Relaxed structures: Mg5ZnO6

One point defect at a time was put into Mg5ZnO6: O vacancy (site 2 of 4); O vacancy (site 4 of 4); Mg vacancy (site 3 of 3). The perfect cell has 24 atoms. Its lattice was held, and the atoms relaxed.

A neutral O vacancy (site 2 of 4) in Mg5ZnO6 (Cmmm), 24-atom cell, relaxed in PBEsol (VASP):
23
Lattice="4.2215 0 4.2209 -4.2215 0 4.2209 2.1108 -6.3329 0" pbc="T T T"
Zn 4.222 -6.329 2.113
O 0 -4.193 2.11
Mg 2.111 -4.236 2.122
Mg 0 -2.102 2.112
O 2.111 -2.137 2.113
O 0 -0.006 2.117
Mg 0.012 -4.224 4.221
O 2.111 -4.231 4.221
Mg 4.209 -4.222 4.221
Mg -2.109 -2.093 4.221
O 0.007 -2.101 4.221
Mg 2.109 -2.104 4.221
O 4.215 -2.096 4.221
O -2.104 -0.004 4.221
Mg 0.002 -0.005 4.221
O 2.104 -0.001 4.221
Mg 4.22 -0.01 4.221
Zn 4.222 -6.329 6.329
O 0 -4.193 6.331
Mg 2.111 -4.236 6.32
Mg 0 -2.102 6.33
O 2.111 -2.137 6.328
O 0 -0.006 6.325

A neutral O vacancy (site 4 of 4) in Mg5ZnO6 (Cmmm), 24-atom cell, relaxed in PBEsol (VASP):
{"group": "C2/m", "cell": {"a": 8.443, "b": 8.442, "c": 6.675, "beta": 108.43}, "sites": [["Mg", "4i", 0.0813, 0.5, 0.3281], ["Mg", "4i", 0.0865, 0, 0.3421], ["Mg", "4i", 0.2376, 0.5, 0.0001], ["Mg", "8j", 0.1675, 0.2506, 0.6701], ["O", "2b", 0, 0.5, 0], ["O", "4e", 0.25, 0.25, 0], ["O", "4i", 0.167, 0, 0.6701], ["O", "4i", 0.1673, 0.5, 0.6678], ["O", "8j", 0.085, 0.2492, 0.3398], ["Zn", "4g", 0, 0.219, 0]]}

A neutral Mg vacancy (site 3 of 3) in Mg5ZnO6 (Cmmm), 24-atom cell, spin-polarized, relaxed in PBEsol (VASP):
{"group": "C2/m", "cell": {"a": 8.443, "b": 8.442, "c": 6.675, "beta": 108.43}, "sites": [["Mg", "2b", 0, 0.5, 0], ["Mg", "4i", 0.1647, 0, 0.6786], ["Mg", "4i", 0.1709, 0.5, 0.6678], ["Mg", "8j", 0.0812, 0.2449, 0.3244], ["O", "4g", 0, 0.2616, 0], ["O", "4i", 0.0838, 0.5, 0.3363], ["O", "4i", 0.088, 0, 0.3538], ["O", "4i", 0.238, 0.5, 0.997], ["O", "8j", 0.1678, 0.2501, 0.6711], ["Zn", "4e", 0.25, 0.25, 0]]}
